Relaxed structures: TiPdSi

Films of TiPdSi with (110) faces were cut to different thicknesses. Each has the bulk's composition, and bare surfaces. The in-plane lattice was held at the bulk's, and all atoms relaxed.

The (110) surface of TiPdSi (F-43m), 4.1 Å film, relaxed in PBEsol:
6
Lattice="5.8111 0 0 0 4.1091 0 0 0 15.0543" pbc="T T F"
Pd 4.371 0 6.384
Si 0.085 2.055 6.579
Ti 2.808 2.055 6.707
Ti 5.714 0 8.347
Si 2.99 0 8.475
Pd 1.465 2.055 8.67

The (110) surface of TiPdSi (F-43m), 6.2 Å film, relaxed in PBEsol:
9
Lattice="5.8111 0 0 0 4.1091 0 0 0 17.1087" pbc="T T F"
Ti 2.886 2.055 6.495
Pd 4.351 0 6.581
Si 5.717 2.055 6.621
Ti 0.085 0 8.554
Si 2.951 0 8.554
Pd 1.565 2.055 8.554
Pd 4.351 0 10.528
Si 5.717 2.055 10.488
Ti 2.886 2.055 10.614

The (110) surface of TiPdSi (F-43m), 8.2 Å film, relaxed in PBEsol:
12
Lattice="5.8111 0 0 0 4.1091 0 0 0 19.163" pbc="T T F"
Ti 2.843 2.055 6.518
Pd 4.34 0 6.566
Si 5.718 2.055 6.622
Ti 0.064 0 8.538
Si 2.947 0 8.531
Pd 1.523 2.055 8.584
Pd 4.428 0 10.579
Si 0.041 2.055 10.632
Ti 2.969 2.055 10.625
Si 2.812 0 12.541
Ti 5.748 0 12.645
Pd 1.434 2.055 12.597

The (110) surface of TiPdSi (F-43m), 10.3 Å film, relaxed in PBEsol:
15
Lattice="5.8111 0 0 0 4.1091 0 0 0 21.2173" pbc="T T F"
Ti 2.841 2.055 6.509
Pd 4.33 0 6.569
Si 5.703 2.055 6.624
Si 2.937 0 8.538
Ti 0.045 0 8.551
Pd 1.52 2.055 8.571
Pd 4.383 0 10.609
Si 0.034 2.055 10.609
Ti 2.962 2.055 10.609
Pd 1.52 2.055 12.646
Ti 0.045 0 12.666
Si 2.937 0 12.679
Pd 4.33 0 14.648
Si 5.703 2.055 14.593
Ti 2.841 2.055 14.709
